Crystal record: NiCu8In5 (Amm2)

This crystal was modelled from NiAg8In5 (Amm2; itself made from Ag by substitution) by replacing Ag by Cu.

How was it computed?
r2SCAN: meta-GGA DFT (our DFT code), gave the structure
MACE-MPA-0: machine-learned potential, relaxed for itself
SOGGA: plane-wave DFT (VASP), relaxed for itself

Computing times, on virtual CPUs of a shared Intel Xeon server
Method | k-points | One run
r2SCAN (our DFT code) | 11×8×11 | 3.7 min on 8 CPUs
SOGGA (VASP) | 11×8×11 | not given
r2SCAN+rVV10 (our DFT code) | 11×8×11 | 4 min on 4 CPUs
MACE-MPA-0 | n/a | under 1 s on 1 CPU
One run is the wall time to compute the 14-atom cell from scratch, at fixed geometry with those k-points, plus any analysis of its bands, orbitals and charges, which differs between methods.

The cell's proportions changed by 61% as it relaxed. The properties listed below are for a state with no moment on Ni. SOGGA is a GGA for solids, which keeps the gradient expansion to second order. The density of states is a broadened average over interpolated bands, and can be 20% or more from the value at the Fermi level itself.

Where are the atoms?
Orthorhombic, Amm2 (No. 38), with a = 3.676 Å, b = 3.995 Å, c = 28.472 Å
Ni 2a (0, 0, 0.6084)
Cu 2a (0, 0, 0.0366), 2b (1/2, 0, 0.5402), 2a (0, 0, 0.1824), 2a (0, 0, 0.7465), 2b (1/2, 0, 0.2483), 2a (0, 0, 0.3161), 2b (1/2, 0, 0.3864), 2b (1/2, 0, 0.9713)
In 2b (1/2, 0, 0.1029), 2b (1/2, 0, 0.6798), 2b (1/2, 0, 0.8130), 2a (0, 0, 0.8952), 2a (0, 0, 0.4728)

What does the calculation predict?
Formation energy (eV/atom): r2SCAN gives 0.051, MACE-MPA-0 gives 0.054, SOGGA gives 0.030
Volume per atom (Å³): r2SCAN gives 14.93, MACE-MPA-0 gives 15.55, SOGGA gives 14.53
Density of states within 0.4 eV of E_F (states/eV per atom): r2SCAN gives 0.28, SOGGA gives 0.29

It has no band gap in r2SCAN.

What is known of its stability?
At 0 K, MACE-MPA-0 finds almost no stiffness against one strain. In r2SCAN it is unstable against its elements.